Relaxed structures: TiRu2Pt2Al3

Films of TiRu2Pt2Al3 with (110) faces were cut to different thicknesses. Each has the bulk's composition, and bare surfaces. The in-plane lattice was held at the bulk's, and all atoms relaxed.

TiRu2Pt2Al3 (P4mm), relaxed in PBEsol:
{"group": "P4mm", "cell": {"a": 3.088, "c": 11.718}, "sites": [["Al", "1a", 0, 0, 0.5069], ["Al", "1a", 0, 0, 0.7404], ["Al", "1a", 0, 0, 0.9972], ["Pt", "1b", 0.5, 0.5, 0.1215], ["Pt", "1b", 0.5, 0.5, 0.8745], ["Ru", "1b", 0.5, 0.5, 0.3739], ["Ru", "1b", 0.5, 0.5, 0.6255], ["Ti", "1a", 0, 0, 0.26]]}

The (110) surface of TiRu2Pt2Al3 (P4mm), 4.4 Å film, relaxed in r2SCAN:
16
Lattice="11.766 0 0 0 4.3789 0 0 0 15.1829" pbc="T T F"
Pt 1.46 0 6.507
Ru 4.411 0 6.535
Al 0.071 2.189 6.468
Ti 8.708 2.189 6.504
Ru 7.381 0 6.634
Pt 10.354 0 6.607
Al 2.986 2.189 6.57
Al 5.81 2.189 6.551
Ru 7.381 2.189 8.549
Al 2.986 0 8.613
Al 5.81 0 8.632
Ru 4.411 2.189 8.648
Pt 10.354 2.189 8.576
Al 0.071 0 8.715
Ti 8.708 0 8.679
Pt 1.46 2.189 8.676

The (110) surface of TiRu2Pt2Al3 (P4mm), 4.4 Å film, relaxed in PBEsol:
16
Lattice="11.7186 0 0 0 4.3666 0 0 0 15.1829" pbc="T T F"
Al 0.06 2.183 6.436
Pt 1.457 0 6.532
Ru 4.401 0 6.549
Al 2.982 2.183 6.541
Al 5.788 2.183 6.518
Ti 8.667 2.183 6.503
Ru 7.348 0 6.647
Pt 10.312 0 6.624
Ru 7.348 2.183 8.536
Al 2.982 0 8.642
Ru 4.401 2.183 8.634
Pt 10.312 2.183 8.559
Al 0.06 0 8.747
Al 5.788 0 8.665
Ti 8.667 0 8.68
Pt 1.457 2.183 8.651

The (110) surface of TiRu2Pt2Al3 (P4mm), 6.5 Å film, relaxed in r2SCAN:
24
Lattice="11.766 0 0 0 4.3789 0 0 0 17.3659" pbc="T T F"
Al 0.022 2.189 6.386
Ti 8.718 2.189 6.447
Al 3.004 2.189 6.535
Al 5.838 2.189 6.541
Pt 1.478 0 6.615
Ru 4.41 0 6.59
Ru 7.327 0 6.649
Pt 10.372 0 6.607
Al 0.033 0 8.683
Al 3.049 0 8.683
Al 5.805 0 8.683
Ti 8.689 0 8.683
Pt 1.459 2.189 8.683
Ru 4.417 2.189 8.683
Ru 7.405 2.189 8.683
Pt 10.348 2.189 8.683
Ru 7.327 0 10.717
Pt 1.478 0 10.751
Ru 4.41 0 10.775
Pt 10.372 0 10.758
Al 3.004 2.189 10.831
Al 5.838 2.189 10.825
Ti 8.718 2.189 10.919
Al 0.022 2.189 10.98

The (110) surface of TiRu2Pt2Al3 (P4mm), 6.5 Å film, relaxed in PBEsol:
24
Lattice="11.7186 0 0 0 4.3666 0 0 0 17.3659" pbc="T T F"
Al 0.016 2.183 6.379
Al 2.996 2.183 6.526
Al 5.818 2.183 6.525
Ti 8.676 2.183 6.464
Pt 1.476 0 6.618
Ru 4.4 0 6.597
Pt 10.326 0 6.617
Ru 7.299 0 6.657
Al 0.03 0 8.683
Al 3.032 0 8.683
Al 5.787 0 8.683
Ti 8.654 0 8.683
Pt 1.45 2.183 8.683
Ru 4.403 2.183 8.683
Ru 7.372 2.183 8.683
Pt 10.299 2.183 8.683
Pt 1.476 0 10.748
Ru 7.299 0 10.709
Pt 10.326 0 10.748
Ru 4.4 0 10.769
Al 2.996 2.183 10.84
Al 5.818 2.183 10.84
Ti 8.676 2.183 10.902
Al 0.016 2.183 10.987

The (110) surface of TiRu2Pt2Al3 (P4mm), 8.7 Å film, relaxed in r2SCAN:
32
Lattice="11.766 0 0 0 4.3789 0 0 0 19.5488" pbc="T T F"
Al 0.041 2.189 6.417
Ti 8.71 2.189 6.424
Al 3.013 2.189 6.537
Pt 1.483 0 6.605
Ru 4.417 0 6.59
Pt 10.356 0 6.578
Al 5.829 2.189 6.554
Ru 7.319 0 6.65
Al 0.021 0 8.646
Ti 8.693 0 8.63
Al 3.061 0 8.661
Al 5.806 0 8.706
Ru 4.411 2.189 8.728
Ru 7.385 2.189 8.696
Pt 10.346 2.189 8.687
Pt 1.473 2.189 8.761
Pt 1.473 0 10.788
Ru 4.411 0 10.821
Al 5.806 2.189 10.843
Ru 7.385 0 10.853
Pt 10.346 0 10.862
Al 0.021 2.189 10.903
Al 3.061 2.189 10.887
Ti 8.693 2.189 10.919
Pt 1.483 2.189 12.944
Ru 7.319 2.189 12.899
Al 3.013 0 13.012
Al 5.829 0 12.995
Ru 4.417 2.189 12.959
Pt 10.356 2.189 12.971
Al 0.041 0 13.132
Ti 8.71 0 13.125

The (110) surface of TiRu2Pt2Al3 (P4mm), 8.7 Å film, relaxed in PBEsol:
32
Lattice="11.7186 0 0 0 4.3666 0 0 0 19.5488" pbc="T T F"
Al 0.034 2.183 6.403
Ti 8.665 2.183 6.445
Al 3.008 2.183 6.519
Al 5.811 2.183 6.531
Pt 1.483 0 6.615
Ru 4.406 0 6.603
Pt 10.315 0 6.595
Ru 7.293 0 6.666
Ti 8.654 0 8.64
Al 0.016 0 8.66
Al 3.047 0 8.674
Al 5.787 0 8.716
Ru 4.397 2.183 8.725
Ru 7.353 2.183 8.696
Pt 10.296 2.183 8.676
Pt 1.464 2.183 8.752
Pt 1.464 0 10.797
Ru 4.397 0 10.823
Al 5.787 2.183 10.833
Ru 7.353 0 10.853
Pt 10.296 0 10.873
Al 0.016 2.183 10.889
Al 3.047 2.183 10.875
Ti 8.654 2.183 10.909
Pt 1.483 2.183 12.934
Ru 4.406 2.183 12.946
Ru 7.293 2.183 12.883
Al 3.008 0 13.029
Al 5.811 0 13.018
Pt 10.315 2.183 12.954
Al 0.034 0 13.146
Ti 8.665 0 13.104

The (110) surface of TiRu2Pt2Al3 (P4mm), 10.9 Å film, relaxed in r2SCAN:
40
Lattice="11.766 0 0 0 4.3789 0 0 0 21.7317" pbc="T T F"
Al 0.045 2.189 6.374
Ti 8.713 2.189 6.396
Al 3.023 2.189 6.538
Pt 1.491 0 6.597
Ru 4.422 0 6.611
Pt 10.358 0 6.559
Al 5.832 2.189 6.551
Ru 7.318 0 6.652
Ti 8.693 0 8.605
Pt 10.344 2.189 8.634
Al 0.031 0 8.653
Al 3.054 0 8.681
Al 5.802 0 8.731
Ru 4.408 2.189 8.734
Ru 7.381 2.189 8.71
Pt 1.464 2.189 8.753
Pt 1.467 0 10.866
Ru 4.393 0 10.866
Ru 7.371 0 10.866
Pt 10.339 0 10.866
Al 3.059 2.189 10.866
Al 5.816 2.189 10.866
Ti 8.717 2.189 10.866
Al 11.753 2.189 10.866
Al 5.802 0 13.001
Pt 1.464 2.189 12.979
Ru 4.408 2.189 12.998
Ru 7.381 2.189 13.022
Al 0.031 0 13.079
Al 3.054 0 13.051
Ti 8.693 0 13.127
Pt 10.344 2.189 13.098
Pt 1.491 0 15.135
Ru 4.422 0 15.12
Ru 7.318 0 15.08
Pt 10.358 0 15.173
Al 3.023 2.189 15.194
Al 5.832 2.189 15.181
Ti 8.713 2.189 15.335
Al 0.045 2.189 15.358

The (110) surface of TiRu2Pt2Al3 (P4mm), 10.9 Å film, relaxed in PBEsol:
40
Lattice="11.7186 0 0 0 4.3666 0 0 0 21.7317" pbc="T T F"
Al 0.037 2.183 6.365
Ti 8.672 2.183 6.421
Al 3.016 2.183 6.524
Al 5.816 2.183 6.537
Pt 1.491 0 6.607
Ru 4.414 0 6.627
Pt 10.314 0 6.577
Ru 7.291 0 6.67
Ti 8.656 0 8.617
Pt 10.294 2.183 8.63
Al 0.025 0 8.663
Al 3.038 0 8.69
Al 5.785 0 8.742
Pt 1.455 2.183 8.745
Ru 4.394 2.183 8.736
Ru 7.351 2.183 8.718
Pt 1.46 0 10.866
Ru 4.378 0 10.866
Ru 7.344 0 10.866
Pt 10.292 0 10.866
Al 3.042 2.183 10.866
Al 5.797 2.183 10.866
Ti 8.682 2.183 10.866
Al 11.7 2.183 10.866
Al 3.038 0 13.042
Al 5.785 0 12.99
Pt 1.455 2.183 12.987
Ru 4.394 2.183 12.996
Ru 7.351 2.183 13.014
Al 0.025 0 13.068
Ti 8.656 0 13.114
Pt 10.294 2.183 13.101
Pt 1.491 0 15.124
Ru 4.414 0 15.104
Ru 7.291 0 15.061
Pt 10.314 0 15.155
Al 3.016 2.183 15.208
Al 5.816 2.183 15.194
Ti 8.672 2.183 15.311
Al 0.037 2.183 15.366
